Relaxed structures: MgY2NiCu

In MgY2NiCu, every Cu atom was replaced by Li, Cd or Au. Each began in the structure of MgY2NiCu, and the atoms and the lattice relaxed within its symmetry.

MgY2NiCd (Cmmm), held on the lattice of MgY2NiCu, relaxed in PBEsol (GPAW):
{"group": "Cmmm", "cell": {"a": 10.487, "b": 10.692, "c": 3.597}, "sites": [["Cd", "4i", 0, 0.3705, 0], ["Mg", "4e", 0.25, 0.25, 0], ["Ni", "4g", 0.1207, 0, 0], ["Y", "4h", 0.196, 0.5, 0.5], ["Y", "4j", 0, 0.1527, 0.5]]}
